Relaxed structures: In3Ga2P5

In In3Ga2P5, one In atom in 9 (site 2 of 3) was replaced by Mg or Pb. All runs used one cell of 30 atoms, in which the atoms and the lattice relaxed.

In3Ga2P5 (Cm), relaxed in PBE:
{"group": "Cm", "cell": {"a": 7.079, "b": 4.088, "c": 16.883, "beta": 98.04}, "sites": [["Ga", "2a", 0.0509, 0.5, 0.6527], ["Ga", "2a", 0.3495, 0, 0.0481], ["In", "2a", 0.1516, 0, 0.455], ["In", "2a", 0.2486, 0.5, 0.2458], ["In", "2a", 0.4501, 0.5, 0.8504], ["P", "2a", 0.0016, 0, 0.0046], ["P", "2a", 0.0982, 0.5, 0.7949], ["P", "2a", 0.2031, 0, 0.6092], ["P", "2a", 0.2995, 0.5, 0.3991], ["P", "2a", 0.3968, 0, 0.1903]]}

Mg substituting for In (site 2 of 3) in In3Ga2P5 (Cm), 1 in 9, relaxed in PBE:
30
Lattice="-6.1132 3.5317 -0.0123 6.1113 3.5284 0.0246 -2.0877 -1.2053 -16.71" pbc="T T T"
P -4.13 2.323 -16.634
P -0.054 2.324 -16.62
P -2.091 5.852 -16.62
Ga -2.095 1.145 -15.9
Ga 1.98 1.143 -15.888
Ga -0.058 4.674 -15.883
P -2.087 1.154 -13.525
P -4.121 4.677 -13.525
P -0.039 4.685 -13.508
In -0.058 -0.023 -12.557
In -2.082 3.505 -12.56
In 1.988 3.491 -12.544
P -6.093 3.495 -10.036
P -2.096 3.497 -10.023
P 2.015 3.566 -10.011
Mg -4.104 2.338 -9.072
In -0.028 2.334 -9.142
In 4.044 2.338 -9.13
P -4.086 2.349 -6.538
P -0.012 2.346 -6.539
P 4.062 2.346 -6.527
Ga -2.07 1.178 -5.828
Ga -4.091 4.679 -5.828
Ga 0 4.707 -5.819
P -2.036 1.172 -3.433
P 2.033 1.181 -3.42
P -0.01 4.701 -3.423
In -6.117 3.524 -2.516
In -2.051 3.523 -2.504
In 2.027 3.53 -2.491

Pb substituting for In (site 2 of 3) in In3Ga2P5 (Cm), 1 in 9, relaxed in PBE:
30
Lattice="-6.1776 3.5662 0.0001 6.1779 3.5668 -0.0002 -2.0588 -1.1887 -16.774" pbc="T T T"
P -4.12 2.376 -16.703
P -0.001 2.379 -16.692
P -2.059 5.943 -16.692
Ga -2.063 1.19 -16.001
Ga -4.119 4.751 -16.001
Ga 0.003 4.757 -15.998
P -2.069 1.194 -13.604
P -4.118 4.744 -13.604
P 0.011 4.762 -13.602
In -0.011 0.007 -12.703
In -2.047 3.573 -12.705
In 2.06 3.553 -12.703
P -0.086 0.05 -10.122
P 2.06 3.467 -10.122
P -1.972 3.617 -10.123
Pb -4.117 2.378 -9.138
In 0 2.378 -9.101
In 4.119 2.378 -9.101
P -0.001 2.378 -6.528
P 4.118 2.377 -6.528
P -4.118 2.378 -6.423
Ga -2.043 1.178 -5.8
Ga 2.058 1.208 -5.8
Ga -0.015 4.747 -5.8
P -2.054 1.185 -3.419
P 2.059 1.195 -3.419
P -0.001 4.755 -3.419
In -6.173 3.565 -2.499
In -2.061 3.565 -2.507
In 2.061 3.571 -2.499
